Computed properties of C12H18Cd2Cl4N6Te2 (P-1)

This crystal was built from C12H18Cd2Cl4N6S2 (P-1) by replacing S by Te.

Method
The geometry is from r2SCAN+D3(BJ) (our DFT code, 500 eV cutoff) under symmetry constraints. Values from the hybrid HSE06+D3(BJ) (our DFT code) follow a separate relaxation.

Computing times, on virtual CPUs of a shared AMD EPYC server
Method | k-points | One run
r2SCAN+D3(BJ) (our DFT code) | 3×3×3 | 85 s on 2 CPUs
r2SCAN+D4 (VASP) | 3×3×3 | not given
B3PW91 (VASP) | 2×1×2 | not given
HSE06+D3(BJ) (our DFT code) | 2×2×2 | 94 s on 2 CPUs
One run is the wall time to compute the 44-atom cell from scratch, at fixed geometry with those k-points, plus any analysis of its bands, orbitals and charges, which differs between methods. Semilocal runs correct the energies, forces and stresses of HSE06+D3(BJ) (our DFT code) for a coarse k-mesh, and a single run's time leaves them out.

Spin-orbit coupling is left out of the properties listed below, though the crystal holds Te. The formation energy's elemental references include diamond-cubic C. HSE06+D3(BJ) (our DFT code): In tests on layered crystals, this functional made a layer's own lattice about 1% too small, and put the layers about 3% too close. The HSE06+D3(BJ) k-mesh is coarse, which can put its gap about 0.05 eV off.

Properties
Property | r2SCAN+D3(BJ) | HSE06+D3(BJ)
Band gap (eV) | 2.15 | 2.78
Formation energy (eV/atom) | −0.236 | −0.206
Volume per atom (Å³) | 12.83 | 12.71
Bulk modulus (GPa) | 12 | 13

In r2SCAN+D3(BJ) the gap is nearly direct; the valence edge is mainly Te p; the conduction edge is mainly C p and N p.

Stability
At 0 K, rVV10 in our DFT code finds no imaginary vibration at the zone centre, though the machine-learned potential PET-OMat-S+D3(BJ) finds it unstable, with imaginary vibration at the zone centre (down to 76i cm⁻¹).

Structure
Triclinic, P-1 (No. 2), with a = 7.710 Å, b = 8.813 Å, c = 8.873 Å, α = 93.2°, β = 102.2°, γ = 105.3°
H 2i (0.653, 0.713, 0.025), 2i (0.377, 0.348, 0.167), 2i (0.232, 0.349, 0.500), 2i (0.396, 0.404, 0.389), 2i (0.159, 0.344, 0.296), 2i (0.252, 0.088, 0.608), 2i (0.670, 0.211, 0.380), 2i (0.109, 0.697, 0.501), 2i (0.305, 0.680, 0.438)
C 2i (0.283, 0.105, 0.100), 2i (0.257, 0.055, 0.491), 2i (0.266, 0.154, 0.378), 2i (0.750, 0.241, 0.500), 2i (0.743, 0.094, 0.576), 2i (0.263, 0.321, 0.390)
N 2i (0.265, 0.910, 0.277), 2i (0.334, 0.255, 0.081), 2i (0.273, 0.063, 0.246)
Te 2i (0.784, 0.061, 0.095)
Cl 2i (0.078, 0.466, 0.828), 2i (0.490, 0.623, 0.203)
Cd 2i (0.199, 0.686, 0.080)